Computed properties of BiNbAs2I2 (Imm2)

BiNbAs2I2 was derived from SbNbAs2I2 (Imm2; itself made from TiS2 by substitution) by replacing Sb by Bi.

Structure relaxed by PBEsol in the program VASP. Also run on that structure: r2SCAN (VASP). Relaxed separately: the machine-learned potential PET-OMAD-S.

Computing times, on virtual CPUs of a shared server
Method | k-points | One run
PBEsol (VASP) | 5×5×5 | 2.4 min on 6 CPUs
r2SCAN (VASP) | 5×5×5 | 9.3 min on 4 CPUs
PET-OMAD-S | n/a | under 1 s on 1 CPU
One run is the wall time to compute the 12-atom cell from scratch, at fixed geometry with those k-points, plus any analysis of its bands, orbitals and charges, which differs between methods.

The density of states is a broadened average over interpolated bands, and can be 20% or more from the value at the Fermi level itself. The formation energy's elemental references include the I2 molecule. A review of the runs doubts the density of states, as the average over energy may be far from the value at the Fermi level itself, and can even change the other way.

The crystal is orthorhombic (Imm2). Its primitive cell in extended XYZ format, in Å:
12
Lattice="-4.3362 3.8484 5.6141 4.3362 -3.8484 5.6141 4.3362 3.8484 -5.6141" pbc="T T T"
As 6.181 0 1.308
As 4.336 1.711 -1.235
As 0 2.137 4.379
As 2.491 0 1.308
Nb 4.336 1.683 1.283
Nb 0 2.165 6.897
Bi 2.544 3.848 -1.559
Bi 1.792 0 4.055
I 2.029 0 7.213
I 2.307 3.848 1.599
I 4.336 2.037 4.219
I 4.336 -2.037 4.219

Method | Formation energy (eV/atom) | Volume per atom (Å³) | Bulk modulus (GPa) | Density of states within 0.4 eV of E_F (states/eV per atom)
PBEsol | −0.206 | 31.23 | n/a | 0.32
PET-OMAD-S | −0.192 | 30.97 | 16 | n/a
r2SCAN | n/a | n/a | n/a | 0.26

It has no band gap in PBEsol.

At 0 K, PET-OMAD-S finds no imaginary vibration at the zone centre.